V3W3Mo2 (Immm)

The starting structure is a calculated one from the Alexandria database (agm003328073).

Our DFT code relaxed the cell in r2SCAN, with our DFT code's soft PAW datasets, plane waves to 500 eV, Gaussian smearing of 0.1 eV. That geometry also served for the hybrid HSE06 (our DFT code). A copy was also relaxed with PBEsol (our DFT code) and the machine-learned potential PET-OMat-S.

Computing times, on virtual CPUs of a shared AMD EPYC server
Method | k-points | One run
r2SCAN (our DFT code) | 11×11×11 | 2.2 min on 1 CPU
r2SCAN (VASP) | 11×11×11 | not given
PBEsol (our DFT code) | 11×11×11 | 83 s on 1 CPU
r2SCAN+SOC (our DFT code) | 11×11×11 | 80 s on 6 CPUs
HSE06 (our DFT code) | 10×10×10 | 66 s on 16 CPUs
PET-OMat-S | n/a | under 1 s on 1 CPU
One run is the wall time to compute the 8-atom cell from scratch, at fixed geometry with those k-points, plus any analysis of its bands, orbitals and charges, which differs between methods.

HSE06 tends to make a metal's bands too wide and its moments too large, so a GGA is often nearer to measurement. The density of states is a broadened average over interpolated bands, and can be 20% or more from the value at the Fermi level itself.

{"space_group": "Immm (No. 71)", "abc_angstrom": [3.092, 4.378, 17.406], "angles": [90, 90, 90], "sites": [["V", "2a", 0, 0, 0], ["V", "4j", 0, 0.5, 0.1234], ["Mo", "4i", 0, 0, 0.2501], ["W", "2c", 0, 0, 0.5], ["W", "4j", 0.5, 0, 0.1235]]}

Property | r2SCAN | HSE06 | PBEsol | PET-OMat-S
Formation energy (eV/atom) | −0.099 | n/a | −0.099 | −0.086
Volume per atom (Å³) | 14.73 | n/a | 14.47 | 14.96
Bulk modulus (GPa) | n/a | n/a | 269 | 243
Density of states at E_F (states/eV per atom) | 0.54 | 0.48 | 0.54 | n/a
Shear modulus (GPa) | n/a | n/a | 105 | 79
Debye temperature from elasticity (K) | n/a | n/a | 391 | 343
Highest phonon at Γ (cm⁻¹) | n/a | n/a | 302 | 289

It has no band gap in r2SCAN, and the states at the Fermi level are mainly V d and W d. It has none in HSE06 either.

At 0 K, PBEsol finds no imaginary vibration at the zone centre.